Relaxed structures: Nb2Mo3

Films of Nb2Mo3 with (110) faces were cut to different thicknesses. Each has the bulk's composition, and bare surfaces. The in-plane lattice was held at the bulk's, and all atoms relaxed.

The (110) surface of Nb2Mo3 (I4/mmm), 4.5 Å film, relaxed in r2SCAN (VASP):
10
Lattice="8.3761 -0.0006 0 -1.2207 4.3548 0 0 0 15.2431" pbc="T T F"
Nb 3.047 0.854 6.514
Nb 4.109 3.5 6.514
Mo 0 0 6.632
Mo 6.256 1.754 6.626
Mo 0.899 2.601 6.626
Mo 1.51 0.423 8.617
Mo -0.61 2.177 8.611
Mo 5.646 3.931 8.617
Nb 4.719 1.323 8.729
Nb 2.436 3.031 8.729

The (110) surface of Nb2Mo3 (I4/mmm), 4.5 Å film, relaxed in PBEsol (Quantum ESPRESSO):
10
Lattice="8.3051 0.0003 0 -1.2099 4.3163 0 0 0 15.2431" pbc="T T F"
Nb 3.027 0.849 6.524
Nb 4.068 3.468 6.524
Mo 0 0 6.642
Mo 6.2 1.738 6.633
Mo 0.895 2.579 6.633
Mo 1.5 0.42 8.61
Mo -0.605 2.158 8.601
Mo 5.595 3.896 8.61
Nb 4.673 1.31 8.719
Nb 2.422 3.007 8.719

The (110) surface of Nb2Mo3 (I4/mmm), 6.7 Å film, relaxed in r2SCAN (VASP):
15
Lattice="8.3761 -0.0006 0 -1.2207 4.3548 0 0 0 17.4861" pbc="T T F"
Nb 3.023 0.847 6.465
Nb 4.133 3.507 6.465
Mo 0 0 6.636
Mo 6.274 1.759 6.571
Mo 0.882 2.596 6.571
Mo 1.537 0.431 8.743
Nb 4.695 1.316 8.743
Mo -0.61 2.177 8.743
Nb 2.46 3.038 8.743
Mo 5.618 3.923 8.743
Mo 0 0 10.85
Mo 6.274 1.759 10.915
Mo 0.882 2.596 10.915
Nb 3.023 0.847 11.021
Nb 4.133 3.507 11.021

The (110) surface of Nb2Mo3 (I4/mmm), 6.7 Å film, relaxed in PBEsol (Quantum ESPRESSO):
15
Lattice="8.3051 0.0003 0 -1.2099 4.3163 0 0 0 17.4861" pbc="T T F"
Nb 3.002 0.841 6.483
Nb 4.094 3.475 6.483
Mo 6.22 1.743 6.592
Mo 0.875 2.573 6.592
Mo 0 0 6.652
Mo 1.529 0.429 8.743
Nb 4.65 1.303 8.743
Mo -0.605 2.158 8.743
Nb 2.445 3.013 8.743
Mo 5.566 3.888 8.743
Mo 0 0 10.834
Mo 6.22 1.743 10.894
Mo 0.875 2.573 10.894
Nb 3.002 0.841 11.004
Nb 4.094 3.475 11.004

The (110) surface of Nb2Mo3 (I4/mmm), 9.0 Å film, relaxed in r2SCAN (VASP):
20
Lattice="8.3761 -0.0006 0 -1.2207 4.3548 0 0 0 19.7292" pbc="T T F"
Nb 3.029 0.849 6.469
Nb 4.127 3.505 6.469
Mo 0 0 6.636
Mo 6.271 1.758 6.571
Mo 0.885 2.596 6.571
Mo 1.516 0.425 8.732
Nb 4.701 1.318 8.71
Mo -0.61 2.177 8.74
Nb 2.454 3.036 8.71
Mo 5.639 3.929 8.732
Mo 0 0 10.989
Nb 3.064 0.859 11.019
Mo 6.249 1.752 10.998
Mo 0.906 2.602 10.998
Nb 4.091 3.495 11.019
Mo -0.61 2.177 13.093
Mo 1.495 0.419 13.158
Mo 5.66 3.935 13.158
Nb 4.737 1.328 13.26
Nb 2.418 3.026 13.26

The (110) surface of Nb2Mo3 (I4/mmm), 9.0 Å film, relaxed in PBEsol (Quantum ESPRESSO):
20
Lattice="8.3051 0.0003 0 -1.2099 4.3163 0 0 0 19.7292" pbc="T T F"
Nb 3.005 0.842 6.496
Nb 4.09 3.474 6.496
Mo 6.219 1.743 6.602
Mo 0.876 2.573 6.602
Mo 0 0 6.66
Mo 1.508 0.423 8.742
Nb 4.656 1.305 8.72
Nb 2.439 3.011 8.72
Mo 5.587 3.894 8.742
Mo -0.605 2.158 8.751
Mo 0 0 10.978
Nb 3.044 0.853 11.009
Mo 6.192 1.736 10.987
Mo 0.903 2.581 10.987
Nb 4.051 3.463 11.009
Mo 1.481 0.415 13.127
Mo -0.605 2.158 13.069
Mo 5.614 3.901 13.127
Nb 4.695 1.316 13.233
Nb 2.4 3.001 13.233
